Mn2Fe2Al7 (C2/m)

Mn2Fe2Al7 was modelled from Mn2Co2Al7 (C2/m) by replacing Co by Fe.

Structure relaxed by r2SCAN in the program VASP. Relaxed separately: PBEsol (VASP), the machine-learned potential PET-OMat-S and BEEF-vdW (VASP).

Computing times, on virtual CPUs of a shared Intel Xeon server
Method | k-points | One run
r2SCAN (VASP) | 7×7×5 | not given
r2SCAN (GPAW) | 7×7×5 | 11 min on 8 CPUs
PBEsol (VASP) | 7×7×5 | not given
BEEF-vdW (VASP) | 7×7×5 | not given
PET-OMat-S | n/a | under 1 s on 1 CPU
PBEsol+DMFT (w2dynamics) | 8×8×6 | not given
One run is the wall time to compute the 11-atom cell from scratch, at fixed geometry with those k-points, plus any analysis of its bands, orbitals and charges, which differs between methods. DMFT's k-points and times are for primitive cells, which can have fewer atoms, and one run covers its bands and all the iterations of its loop.

r2SCAN tends to overstate a metal's moments. The formation energy's elemental references include antiferromagnetic fcc Mn. BEEF-vdW is a GGA with nonlocal correlation for dispersion forces, fitted with surface chemistry in mind. The density of states is a broadened average over interpolated bands, and can be 20% or more from the value at the Fermi level itself. The spins were started parallel, and another order may lie lower.

Formation energy (eV/atom): r2SCAN gives −0.230, PBEsol gives −0.283, PET-OMat-S gives −0.278
Spin moment per atom (μB): r2SCAN gives 0.80, PBEsol gives 0.07, BEEF-vdW gives 0.57
Volume per atom (Å³): r2SCAN gives 13.92, PBEsol gives 13.11, PET-OMat-S gives 13.52
Bulk modulus (GPa): PET-OMat-S gives 125
Density of states within 0.4 eV of E_F (states/eV per atom): r2SCAN gives 0.45, PBEsol gives 0.73, BEEF-vdW gives 0.64

It has no band gap in r2SCAN, and the states at the Fermi level are mainly Fe d and Mn d. Dynamical mean-field theory (PBEsol+DMFT in w2dynamics; U = 6.6 eV and J = 0.82 eV on Fe d; U = 6 eV and J = 0.76 eV on Mn d) describes the paramagnet at 600 K. Such results depend on U and J. The paramagnet is a bad metal, in which d electrons of Mn scatter too strongly to form quasiparticles, so it has no mass enhancement. It has unscreened d moments of up to 1.8 μB.

At 0 K, PET-OMat-S finds no imaginary vibration in a supercell of 44 atoms.

The crystal is monoclinic (C2/m). Its primitive cell in POSCAR format:
Mn2Fe2Al7
1.0
-4.9865 -0.1457 -0.0774
1.1561 -4.8528 -0.0774
0.8946 1.1675 6.3197
Al Mn Fe
7 2 2
Direct
0 0 0.5
0.1784 0.1784 0.9396
0.8216 0.8216 0.0604
0.9099 0.51 0.6868
0.0901 0.49 0.3132
0.49 0.0901 0.3132
0.51 0.9099 0.6868
0.3938 0.3938 0.6606
0.6062 0.6062 0.3394
0.6993 0.3007 0
0.3007 0.6993 0